Relaxed structures: MgLa2Y

One point defect at a time was put into MgLa2Y: Y vacancy; Mg-on-Y antisite; La vacancy (13-fold site). The perfect cell has 32 atoms. Its lattice was held, and the atoms relaxed.

A neutral Y vacancy in MgLa2Y (C2/m), 32-atom cell, relaxed in r2SCAN:
31
Lattice="-2.6966 -2.6966 9.0693 10.7857 0.001 0.0001 0.001 10.7857 0.0001" pbc="T T T"
La 10.686 2.811 0.002
La 2.811 10.686 0.002
La 5.41 5.41 2.212
La -0.012 -0.012 2.297
Y 2.734 2.734 2.539
La 5.406 -0.017 2.578
La -0.017 5.406 2.578
Y 8.053 8.053 2.587
Y 8.063 2.729 2.65
Y 2.729 8.063 2.65
Mg 8.229 -0.048 4.516
Mg 2.56 0.059 4.495
Mg 0.059 2.56 4.495
Mg -0.048 8.229 4.516
Mg 5.354 2.937 4.636
Mg 2.937 5.354 4.636
Mg 7.825 5.431 4.665
Mg 5.431 7.825 4.665
Y 5.393 -0.007 6.341
Y -0.007 5.393 6.341
La 8.163 2.633 6.531
La 2.633 8.163 6.531
Y 0.001 0.001 6.627
La 2.633 2.633 6.676
La 8.149 8.149 6.696
La 2.807 -0.076 9.04
La 5.438 2.621 9.01
La -0.076 2.807 9.04
La 2.621 5.438 9.01
La 5.32 -2.629 9.063
La -2.629 5.32 9.063

A neutral Y vacancy in MgLa2Y (C2/m), 32-atom cell, relaxed in PBEsol:
31
Lattice="-2.6129 -2.6129 9.021 10.4531 0.0009 0.0007 0.0009 10.4531 0.0007" pbc="T T T"
La 10.39 2.674 0.011
La 2.674 10.39 0.011
La 5.247 5.247 2.225
La -0.017 -0.017 2.293
La 5.242 -0.017 2.511
Y 2.642 2.642 2.451
Y 7.821 2.639 2.547
La -0.017 5.242 2.511
Y 2.639 7.821 2.547
Y 7.812 7.812 2.495
Mg 7.953 -0.038 4.51
Mg 2.504 0.052 4.489
Mg 0.052 2.504 4.489
Mg -0.038 7.953 4.51
Mg 5.192 2.809 4.585
Mg 2.809 5.192 4.585
Mg 7.622 5.258 4.615
Mg 5.258 7.622 4.615
Y 5.227 -0.005 6.423
Y -0.005 5.227 6.423
Y 0.003 0.003 6.645
La 7.881 2.575 6.556
La 2.575 7.881 6.556
La 2.58 2.58 6.671
La 7.874 7.874 6.679
La 5.18 -2.536 8.998
La 2.681 -0.053 9.006
La 5.27 2.542 8.957
La -0.053 2.681 9.006
La -2.536 5.18 8.998
La 2.542 5.27 8.957

A neutral Mg-on-Y antisite in MgLa2Y (C2/m), 32-atom cell, relaxed in r2SCAN:
32
Lattice="-2.6966 -2.6966 9.0693 10.7857 0.001 0.0001 0.001 10.7857 0.0001" pbc="T T T"
La 5.477 2.636 0
La 10.709 2.765 0.003
La 2.636 5.477 0
La 2.765 10.709 0.003
La -0.01 -0.01 2.35
La 5.406 5.406 2.339
La 5.401 -0.009 2.535
Y 2.7 2.7 2.513
La -0.009 5.401 2.535
Y 8.089 8.089 2.529
Y 8.099 2.688 2.642
Y 2.688 8.099 2.642
Mg 2.609 0.064 4.535
Mg 0.064 2.609 4.535
Mg 8.178 -0.055 4.55
Mg 5.343 2.838 4.567
Mg 2.838 5.343 4.567
Mg 7.944 5.441 4.579
Mg 5.441 7.944 4.579
Mg -0.055 8.178 4.55
Y 5.389 0.001 6.414
Y 0.001 5.389 6.414
La 8.079 2.711 6.545
La 2.711 8.079 6.545
Y 0.004 0.004 6.566
Mg 5.389 5.389 6.56
La 2.715 2.715 6.676
La 8.07 8.07 6.672
La 5.348 -2.602 9.043
La 5.43 2.594 9.04
La -2.602 5.348 9.043
La 2.594 5.43 9.04

A neutral Mg-on-Y antisite in MgLa2Y (C2/m), 32-atom cell, relaxed in PBEsol:
32
Lattice="-2.6129 -2.6129 9.021 10.4531 0.0009 0.0007 0.0009 10.4531 0.0007" pbc="T T T"
La 5.264 2.589 0.002
La 10.419 2.641 0.007
La 2.589 5.264 0.002
La 2.641 10.419 0.007
La -0.01 -0.01 2.345
Y 2.616 2.616 2.434
La 5.242 5.242 2.354
La 5.237 -0.01 2.459
Y 7.844 2.611 2.53
La -0.01 5.237 2.459
Y 2.611 7.844 2.53
Y 7.84 7.84 2.462
Mg 2.559 0.043 4.512
Mg 7.897 -0.035 4.529
Mg 0.043 2.559 4.512
Mg 5.188 2.703 4.535
Mg 2.703 5.188 4.535
Mg 7.748 5.261 4.548
Mg 5.261 7.748 4.548
Mg -0.035 7.897 4.529
Y 5.224 0.003 6.491
Y 0.003 5.224 6.491
Y 0.004 0.004 6.587
La 7.825 2.631 6.568
Mg 5.224 5.224 6.55
La 2.631 7.825 6.568
La 7.82 7.82 6.648
La 2.629 2.629 6.651
La 5.203 -2.531 8.992
La 5.246 2.533 8.989
La -2.531 5.203 8.992
La 2.533 5.246 8.989

A neutral La vacancy (13-fold site) in MgLa2Y (C2/m), 32-atom cell, relaxed in r2SCAN:
31
Lattice="-2.6966 -2.6966 9.0693 10.7857 0.001 0.0001 0.001 10.7857 0.0001" pbc="T T T"
La 8.038 0.169 0.035
La 5.501 2.706 0.002
La 2.706 5.501 0.002
La 0.169 8.038 0.035
La 8.066 5.265 0.099
La 5.265 8.066 0.099
La 0.001 0.001 2.346
La 5.396 -0.008 2.542
Y 2.618 2.618 2.474
La -0.008 5.396 2.542
Y 8.183 8.183 2.487
Y 8.191 2.59 2.697
Y 2.59 8.191 2.697
Mg 5.347 2.992 4.368
Mg 2.992 5.347 4.368
Mg 7.792 5.439 4.364
Mg 5.439 7.792 4.364
Mg 8.229 -0.078 4.598
Mg 2.56 0.085 4.591
Mg 0.085 2.56 4.591
Mg -0.078 8.229 4.598
Y 5.386 0.023 6.329
Y 0.023 5.386 6.329
La 8.06 2.732 6.567
La 2.756 2.756 6.639
La 8.029 8.029 6.636
La 2.732 8.06 6.567
Y 0.013 0.013 6.697
Y 5.375 5.375 6.779
La 7.947 0.039 9.054
La 0.039 7.947 9.054

A neutral La vacancy (13-fold site) in MgLa2Y (C2/m), 32-atom cell, relaxed in PBEsol:
31
Lattice="-2.6129 -2.6129 9.021 10.4531 0.0009 0.0007 0.0009 10.4531 0.0007" pbc="T T T"
La 7.807 0.111 0.035
La 5.314 2.62 0.009
La 2.62 5.314 0.009
La 0.111 7.807 0.035
La 7.835 5.13 0.071
La 5.13 7.835 0.071
La 0.003 0.003 2.324
Y 2.551 2.551 2.412
Y 7.915 7.915 2.425
La 5.228 -0.004 2.494
La -0.004 5.228 2.494
Y 7.916 2.534 2.582
Y 2.534 7.916 2.582
Mg 5.186 2.865 4.375
Mg 2.865 5.186 4.375
Mg 7.581 5.264 4.367
Mg 5.264 7.581 4.367
Mg 2.507 0.064 4.548
Mg 0.064 2.507 4.548
Mg 7.952 -0.057 4.552
Mg -0.057 7.952 4.552
Y 5.221 0.017 6.394
Y 0.017 5.221 6.394
La 7.813 2.644 6.573
La 2.656 2.656 6.641
La 2.644 7.813 6.573
La 7.794 7.794 6.618
Y 0.013 0.013 6.691
Y 5.21 5.21 6.767
La 7.744 0.022 9.015
La 0.022 7.744 9.015
